Relaxed structures: Mn2Fe3Al4

Films of Mn2Fe3Al4 with (10-10) faces were cut to different thicknesses. Each has the bulk's composition, and bare surfaces. Indices refer to the conventional cell of the ordered crystal (P-3m1). The in-plane lattice was held at the bulk's, and all atoms relaxed.

The (10-10) surface of Mn2Fe3Al4 (P-3m1), 3.5 Å film, spin-polarized, relaxed in PBEsol:
9
Lattice="4.0751 0 0 0 7.4052 0 0 0 15.3541" pbc="T T F"
Mn 0 1.417 6.286
Fe 0 3.868 6.611
Al 0 6.365 6.578
Al 2.038 2.456 7.381
Fe 2.038 0 7.677
Al 2.038 4.949 7.973
Fe 0 3.537 8.744
Al 0 1.041 8.776
Mn 0 5.989 9.068

The (10-10) surface of Mn2Fe3Al4 (P-3m1), 7.1 Å film, spin-polarized, relaxed in PBEsol:
18
Lattice="4.0751 0 0 0 7.4052 0 0 0 18.8852" pbc="T T F"
Al 0 6.479 6.442
Mn 0 1.549 6.487
Al 2.038 5.026 6.905
Fe 0 3.914 7.415
Fe 2.038 0.007 7.585
Al 2.038 2.478 7.681
Mn 0 5.691 8.807
Al 0 0.731 8.893
Fe 2.038 4.354 9.344
Fe 0 3.051 9.541
Al 2.038 6.674 9.992
Mn 2.038 1.714 10.078
Al 0 4.927 11.205
Fe 0 7.398 11.3
Fe 2.038 3.491 11.47
Al 0 2.379 11.98
Al 2.038 0.926 12.443
Mn 2.038 5.856 12.398

The (10-10) surface of Mn2Fe3Al4 (P-3m1), 10.6 Å film, spin-polarized, relaxed in PBEsol:
27
Lattice="4.0751 0 0 0 7.4052 0 0 0 22.4164" pbc="T T F"
Mn 0 1.571 6.464
Al 0 6.542 6.466
Fe 0 4.037 6.881
Al 2.038 5.185 7.527
Fe 2.038 0.179 7.582
Al 2.038 2.599 7.591
Mn 0 5.647 8.81
Al 0 0.77 8.893
Fe 0 3.276 8.995
Mn 2.038 1.804 9.998
Fe 2.038 4.129 10.031
Al 2.038 6.658 10.011
Fe 0 0 11.208
Al 0 5.005 11.154
Al 0 2.4 11.263
Al 2.038 0.747 12.405
Fe 2.038 3.276 12.385
Mn 2.038 5.601 12.418
Fe 0 4.129 13.421
Al 0 6.635 13.523
Mn 0 1.759 13.606
Al 2.038 4.807 14.826
Fe 2.038 7.226 14.834
Al 2.038 2.22 14.89
Fe 0 3.369 15.535
Al 0 0.863 15.951
Mn 0 5.835 15.952

The (10-10) surface of Mn2Fe3Al4 (P-3m1), 14.1 Å film, spin-polarized, relaxed in PBEsol:
36
Lattice="4.0751 0 0 0 7.4052 0 0 0 25.9475" pbc="T T F"
Mn 0 1.618 6.479
Al 0 6.59 6.49
Fe 0 4.084 6.931
Al 2.038 5.261 7.508
Fe 2.038 0.252 7.572
Al 2.038 2.666 7.588
Al 0 0.792 8.911
Mn 0 5.653 8.852
Fe 0 3.28 9.034
Mn 2.038 1.874 9.983
Fe 2.038 4.201 9.997
Al 2.038 6.723 9.956
Al 0 4.927 11.228
Fe 0 7.35 11.23
Al 0 2.351 11.308
Al 2.038 0.829 12.35
Fe 2.038 3.374 12.348
Mn 2.038 5.741 12.303
Mn 0 1.664 13.644
Fe 0 4.031 13.6
Al 0 6.576 13.598
Al 2.038 5.054 14.64
Fe 2.038 0.055 14.718
Al 2.038 2.478 14.72
Al 0 0.682 15.992
Fe 0 3.204 15.951
Mn 0 5.531 15.964
Fe 2.038 4.125 16.914
Al 2.038 6.613 17.037
Mn 2.038 1.752 17.095
Al 0 2.144 18.44
Al 0 4.74 18.359
Fe 0 7.154 18.376
Fe 2.038 3.321 19.016
Al 2.038 0.816 19.458
Mn 2.038 5.788 19.468
